Magnetic moments of CaMn3V4O12 (Cm)

The starting structure is Materials Project mp-1106307.

VASP relaxed the atoms and the lattice in PBE+U, with PBE PAW potentials (O, Ca_pv, V_pv, Mn_pv), a 520 eV cutoff, Gaussian smearing of 0.05 eV, U = 3.25 eV on V d, U = 3.9 eV on Mn d and 4×4×4 k-points along the computed cell's own vectors. r2SCAN was run once at that geometry, with no U, from the same starting spins. The spins are collinear and spin–orbit coupling is left out, so no moment has an orbital part. An atom's moment is the part within a sphere round it, so the atoms' moments needn't add up to the cell's. In a test, such moments on V to Ni lay typically 0.2 to 0.4 μB from measured ordered moments. In a test, a search of spin orders like the one below ended with antiparallel spins for three in four known antiferromagnets, and with parallel ones for seven in eight ferromagnets.

Computing times, on virtual CPUs of a shared Intel Xeon server
Method | k-points | Work | Runs | Total CPU time
PBE+U (VASP) | 4×4×4 | 1 cell of 20 atoms, relaxed | 28 | 23 h
r2SCAN (VASP) | 4×4×4 | 1 cell of 20 atoms, fixed geometry | 1 | 1.7 h
A total includes any relaxation, mostly from another method's geometry, and further runs for band edges, spin states, other properties or references, whose cells and meshes can differ.

The PBE+U formation energy is against the pure elements, each relaxed by the same method but with no U on V or Mn. It includes the fitted corrections of Wang et al. (2021) that the Materials Project uses: −0.687 eV for each O, −1.700 eV for each V and −1.668 eV for each Mn. In a test on known compounds, such values lay typically 0.05 eV per atom from measured enthalpies, and over 0.18 in one case of ten. It doesn't show whether the crystal is stable against other compounds.

The crystal is monoclinic (Cm). Its 20-atom cell in fractional coordinates:
a, b, c = 6.515, 6.539, 6.539 Å; α, β, γ = 108.79°, 110.67°, 109.11°
O 0.6928 0.8247 0.5185
O 0.6928 0.1747 0.8685
O 0.3033 0.823 0.1291
O 0.3033 0.1746 0.4807
O 0.8046 0.5218 0.6946
O 0.1931 0.889 0.7152
O 0.8046 0.1105 0.2832
O 0.1931 0.4783 0.3046
O 0.5103 0.6885 0.8222
O 0.872 0.6817 0.1908
O 0.1277 0.3098 0.8183
O 0.4961 0.3112 0.1852
Ca 0.0005 0.0015 0.9994
V 0.9996 0.0031 0.5014
V 0.4967 0.9942 0.9964
V 0.9996 0.4987 0.9969
V 0.4967 0.5007 0.5029
Mn 0.4987 0.9999 0.4992
Mn 0.9738 0.5006 0.4736
Mn 0.4994 0.4976 0.0022

Spin moments in μB, in the same order of atoms:
PBE+U: −0.04 −0.04 −0.04 −0.04 −0.04 −0.05 −0.04 −0.05 −0.04 −0.04 −0.06 −0.03 0.03 1.79 1.22 1.79 1.22 4.07 4.53 4.06
r2SCAN: −0.02 −0.02 −0.02 −0.02 −0.04 −0.04 −0.04 −0.04 −0.01 0.00 −0.03 0.02 0.03 1.66 1.32 1.66 1.32 3.98 4.36 3.98

Net spin moment of the 20-atom cell: PBE+U gives 19.00 μB, r2SCAN gives 19.00 μB
Formation energy: PBE+U gives −2.464 eV/atom
Volume: PBE+U gives 10.70 Å³ per atom

In PBE+U the state given has parallel spins, and a gap at the computed k-points. Its spins started with sizes of 3 μB on V and 5 μB on Mn. The crystal was first relaxed from a start with parallel spins, and two other patterns of signs were then tried at that geometry. The first state was taken further. The nearest other had antiparallel spins that don't cancel, with a net moment of 3.94 μB for this cell, and lay 112 meV per atom of Mn or V above it. An order that wasn't tried may lie lower. While the symmetry was kept, the lowest of these states had partly filled d levels and no gap. So it was relaxed again with no symmetry, which lets the d orbitals fill otherwise. That lowered it by 56 meV per atom, and gave the structure and values here. The orders weren't compared again. Any distortions of under 0.02 Å were then averaged out. The crystal started in the space group Im-3 and ended in Cm. That change may belong to this one state at 0 K, and need not be seen in a sample.